Relaxed structures: CoPt2Al4

One point defect at a time was put into CoPt2Al4: Pt vacancy; Al-on-Pt antisite; Al interstitial. The perfect cell has 28 atoms. Its lattice was held, and the atoms relaxed.

CoPt2Al4 (R-3m), relaxed in r2SCAN+rVV10:
{"group": "R-3m", "cell": {"a": 4.161, "c": 20.263}, "sites": [["Al", "6c", 0, 0, 0.1273], ["Al", "6c", 0, 0, 0.3777], ["Co", "3a", 0, 0, 0], ["Pt", "6c", 0, 0, 0.2523]]}

A neutral Pt vacancy in CoPt2Al4 (R-3m), 28-atom cell, relaxed in r2SCAN:
{"group": "R3m", "cell": {"a": 8.339, "c": 20.311}, "sites": [["Al", "3a", 0, 0, 0.1232], ["Al", "3a", 0, 0, 0.3731], ["Al", "3a", 0, 0, 0.6282], ["Al", "3a", 0, 0, 0.8669], ["Al", "9b", 0.0015, 0.5007, 0.6272], ["Al", "9b", 0.1671, 0.3342, 0.211], ["Al", "9b", 0.1682, 0.3364, 0.7073], ["Al", "9b", 0.1724, 0.3449, 0.4566], ["Co", "3a", 0, 0, 0.4997], ["Co", "9b", 0.1675, 0.3349, 0.8332], ["Pt", "3a", 0, 0, 0.2485], ["Pt", "9b", 0.1667, 0.3334, 0.5819], ["Pt", "9b", 0.1679, 0.3357, 0.0856]]}

A neutral Pt vacancy in CoPt2Al4 (R-3m), 28-atom cell, relaxed in PBEsol:
{"group": "R3m", "cell": {"a": 8.331, "c": 20.271}, "sites": [["Al", "3a", 0, 0, 0.1228], ["Al", "3a", 0, 0, 0.3731], ["Al", "3a", 0, 0, 0.6288], ["Al", "3a", 0, 0, 0.867], ["Al", "9b", 0.0017, 0.5008, 0.6272], ["Al", "9b", 0.1672, 0.3345, 0.2112], ["Al", "9b", 0.1673, 0.3346, 0.7074], ["Al", "9b", 0.1731, 0.3463, 0.456], ["Co", "3a", 0, 0, 0.4998], ["Co", "9b", 0.1677, 0.3354, 0.8333], ["Pt", "3a", 0, 0, 0.2483], ["Pt", "9b", 0.1668, 0.3336, 0.5818], ["Pt", "9b", 0.168, 0.336, 0.0857]]}

A neutral Pt vacancy in CoPt2Al4 (R-3m), 28-atom cell, relaxed in r2SCAN+rVV10:
{"group": "R3m", "cell": {"a": 8.321, "c": 20.263}, "sites": [["Al", "3a", 0, 0, 0.123], ["Al", "3a", 0, 0, 0.3731], ["Al", "3a", 0, 0, 0.6285], ["Al", "3a", 0, 0, 0.8671], ["Al", "9b", 0.0016, 0.5008, 0.6272], ["Al", "9b", 0.1671, 0.3343, 0.2112], ["Al", "9b", 0.1679, 0.3358, 0.7072], ["Al", "9b", 0.1728, 0.3457, 0.4562], ["Co", "3a", 0, 0, 0.4998], ["Co", "9b", 0.1676, 0.3352, 0.8333], ["Pt", "3a", 0, 0, 0.2484], ["Pt", "9b", 0.1668, 0.3335, 0.5818], ["Pt", "9b", 0.1679, 0.3358, 0.0858]]}

A neutral Al-on-Pt antisite in CoPt2Al4 (R-3m), 28-atom cell, relaxed in r2SCAN:
{"group": "R3m", "cell": {"a": 8.339, "c": 20.311}, "sites": [["Al", "3a", 0, 0, 0.123], ["Al", "3a", 0, 0, 0.3718], ["Al", "3a", 0, 0, 0.6275], ["Al", "3a", 0, 0, 0.758], ["Al", "3a", 0, 0, 0.8855], ["Al", "9b", 0.0013, 0.5006, 0.8765], ["Al", "9b", 0.0118, 0.5059, 0.1248], ["Al", "9b", 0.1687, 0.3373, 0.9595], ["Al", "9b", 0.1721, 0.3441, 0.7051], ["Co", "3a", 0, 0, 0.5011], ["Co", "9b", 0.0139, 0.5069, 0.4965], ["Pt", "3a", 0, 0, 0.247], ["Pt", "9b", 0.0021, 0.501, 0.2489], ["Pt", "9b", 0.1672, 0.3344, 0.0841]]}

A neutral Al-on-Pt antisite in CoPt2Al4 (R-3m), 28-atom cell, relaxed in PBEsol:
{"group": "R3m", "cell": {"a": 8.331, "c": 20.271}, "sites": [["Al", "3a", 0, 0, 0.1228], ["Al", "3a", 0, 0, 0.3718], ["Al", "3a", 0, 0, 0.6279], ["Al", "3a", 0, 0, 0.7585], ["Al", "3a", 0, 0, 0.8861], ["Al", "9b", 0.0013, 0.5007, 0.8766], ["Al", "9b", 0.0117, 0.5059, 0.1245], ["Al", "9b", 0.1687, 0.3373, 0.9595], ["Al", "9b", 0.1718, 0.3436, 0.7051], ["Co", "3a", 0, 0, 0.5013], ["Co", "9b", 0.0146, 0.5073, 0.4963], ["Pt", "3a", 0, 0, 0.247], ["Pt", "9b", 0.0022, 0.5011, 0.2487], ["Pt", "9b", 0.1672, 0.3343, 0.0842]]}

A neutral Al-on-Pt antisite in CoPt2Al4 (R-3m), 28-atom cell, relaxed in r2SCAN+rVV10:
{"group": "R3m", "cell": {"a": 8.321, "c": 20.263}, "sites": [["Al", "3a", 0, 0, 0.1228], ["Al", "3a", 0, 0, 0.3717], ["Al", "3a", 0, 0, 0.6276], ["Al", "3a", 0, 0, 0.758], ["Al", "3a", 0, 0, 0.8856], ["Al", "9b", 0.0013, 0.5006, 0.8767], ["Al", "9b", 0.0115, 0.5058, 0.1245], ["Al", "9b", 0.1686, 0.3373, 0.9596], ["Al", "9b", 0.1719, 0.3437, 0.7051], ["Co", "3a", 0, 0, 0.501], ["Co", "9b", 0.0133, 0.5067, 0.4966], ["Pt", "3a", 0, 0, 0.2469], ["Pt", "9b", 0.0021, 0.501, 0.2487], ["Pt", "9b", 0.1672, 0.3344, 0.0843]]}

A neutral Al interstitial in CoPt2Al4 (R-3m), 28-atom cell, spin-polarized, relaxed in r2SCAN:
{"group": "R-3m", "cell": {"a": 8.339, "c": 20.311}, "sites": [["Al", "3b", 0, 0, 0.5], ["Al", "6c", 0, 0, 0.125], ["Al", "6c", 0, 0, 0.3704], ["Al", "18h", 0.0033, 0.5017, 0.6235], ["Al", "18h", 0.0165, 0.5082, 0.8741], ["Co", "3a", 0, 0, 0], ["Co", "9e", 0, 0.5, 0], ["Pt", "6c", 0, 0, 0.2505], ["Pt", "18h", 0.0081, 0.504, 0.2497]]}

A neutral Al interstitial in CoPt2Al4 (R-3m), 28-atom cell, spin-polarized, relaxed in PBEsol:
{"group": "R-3m", "cell": {"a": 8.331, "c": 20.271}, "sites": [["Al", "3b", 0, 0, 0.5], ["Al", "6c", 0, 0, 0.1246], ["Al", "6c", 0, 0, 0.3703], ["Al", "18h", 0.0043, 0.5021, 0.6236], ["Al", "18h", 0.0169, 0.5085, 0.8741], ["Co", "3a", 0, 0, 0], ["Co", "9e", 0, 0.5, 0], ["Pt", "6c", 0, 0, 0.2507], ["Pt", "18h", 0.0088, 0.5044, 0.25]]}

A neutral Al interstitial in CoPt2Al4 (R-3m), 28-atom cell, spin-polarized, relaxed in r2SCAN+rVV10:
{"group": "R-3m", "cell": {"a": 8.321, "c": 20.263}, "sites": [["Al", "3b", 0, 0, 0.5], ["Al", "6c", 0, 0, 0.125], ["Al", "6c", 0, 0, 0.3704], ["Al", "18h", 0.0034, 0.5017, 0.6233], ["Al", "18h", 0.0165, 0.5082, 0.874], ["Co", "3a", 0, 0, 0], ["Co", "9e", 0, 0.5, 0], ["Pt", "6c", 0, 0, 0.2506], ["Pt", "18h", 0.0082, 0.5041, 0.2499]]}
